Relaxed structures: Rb5CuBiSb

In Rb5CuBiSb, every Sb atom was replaced by P or As. Each began in the structure of Rb5CuBiSb, and the atoms and the lattice relaxed within its symmetry.

Rb5CuBiP (R3m), relaxed in PBEsol (VASP):
{"group": "R3m", "cell": {"a": 6.017, "c": 27.757}, "sites": [["Bi", "3a", 0, 0, 0.4176], ["Cu", "3a", 0, 0, 0.5119], ["P", "3a", 0, 0, 0.5899], ["Rb", "3a", 0, 0, 0.1373], ["Rb", "3a", 0, 0, 0.2772], ["Rb", "3a", 0, 0, 0.7106], ["Rb", "3a", 0, 0, 0.8593], ["Rb", "3a", 0, 0, 0.9963]]}

Rb5CuBiP (R3m), relaxed in r2SCAN (VASP):
{"group": "R3m", "cell": {"a": 6.083, "c": 27.993}, "sites": [["Bi", "3a", 0, 0, 0.4178], ["Cu", "3a", 0, 0, 0.5118], ["P", "3a", 0, 0, 0.5892], ["Rb", "3a", 0, 0, 0.1386], ["Rb", "3a", 0, 0, 0.2776], ["Rb", "3a", 0, 0, 0.7103], ["Rb", "3a", 0, 0, 0.8584], ["Rb", "3a", 0, 0, 0.9963]]}

Rb5CuBiAs (R3m), relaxed in PBEsol (VASP):
{"group": "R3m", "cell": {"a": 6.065, "c": 28.099}, "sites": [["As", "3a", 0, 0, 0.4104], ["Bi", "3a", 0, 0, 0.5838], ["Cu", "3a", 0, 0, 0.4914], ["Rb", "3a", 0, 0, 0.0026], ["Rb", "3a", 0, 0, 0.1396], ["Rb", "3a", 0, 0, 0.2879], ["Rb", "3a", 0, 0, 0.7216], ["Rb", "3a", 0, 0, 0.8627]]}

Rb5CuBiAs (R3m), relaxed in r2SCAN (VASP):
{"group": "R3m", "cell": {"a": 6.127, "c": 28.334}, "sites": [["As", "3a", 0, 0, 0.4109], ["Bi", "3a", 0, 0, 0.5834], ["Cu", "3a", 0, 0, 0.4913], ["Rb", "3a", 0, 0, 0.0027], ["Rb", "3a", 0, 0, 0.1406], ["Rb", "3a", 0, 0, 0.2883], ["Rb", "3a", 0, 0, 0.7213], ["Rb", "3a", 0, 0, 0.8616]]}
